Crystal record: Fe2PtPd (P4/mmm)

Fe2PtPd was derived from Fe2CoPd (P4/mmm; itself made from CoFe by substitution) by replacing Co by Pt.

How was it computed?
PBE: plane-wave DFT (VASP), gave the structure
MACE-MPA-0: machine-learned potential, relaxed for itself
r2SCAN: meta-GGA DFT (GPAW), at the PBE geometry

Computing times, on virtual CPUs of a shared server
Method | k-points | One run
PBE (VASP) | 14×14×6 | not given
r2SCAN (GPAW) | 14×14×6 | 9.5 min on 8 CPUs
MACE-MPA-0 | n/a | under 1 s on 1 CPU
One run is the wall time to compute the 4-atom cell from scratch, at fixed geometry with those k-points, plus any analysis of its bands, orbitals and charges, which differs between methods.

The density of states is a broadened average over interpolated bands, and can be 20% or more from the value at the Fermi level itself. The Fermi velocity is from interpolated bands, which at times puts it 10 to 20% too low. Bulk Fe2PtPd was computed with parallel spins. At its relaxed geometry under PBE, the lower of two antiparallel starts ends about 40 meV per magnetic atom higher, and no other order was tried.

Where are the atoms?
{"space_group": "P4/mmm (No. 123)", "abc_angstrom": [2.72, 2.72, 7.525], "angles": [90, 90, 90], "sites": [["Fe", "2g", 0, 0, 0.2502], ["Pt", "1d", 0.5, 0.5, 0.5], ["Pd", "1c", 0.5, 0.5, 0]]}

What does the calculation predict?
Property | PBE | MACE-MPA-0 | r2SCAN
Formation energy (eV/atom) | −0.146 | −0.141 | n/a
Spin moment per atom (μB) | 1.64 | n/a | 1.76
Volume per atom (Å³) | 13.91 | 14.07 | n/a
Bulk modulus (GPa) | n/a | 180 | n/a
Density of states at E_F (states/eV per atom) | 0.66 | n/a | 0.61
Mean Fermi velocity (10⁵ m/s) | 4.7 | n/a | 5.2

It has no band gap in PBE, and the states at the Fermi level are mainly Fe d.

What is known of its stability?
At 0 K, MACE-MPA-0 finds no imaginary vibration in a supercell of 64 atoms.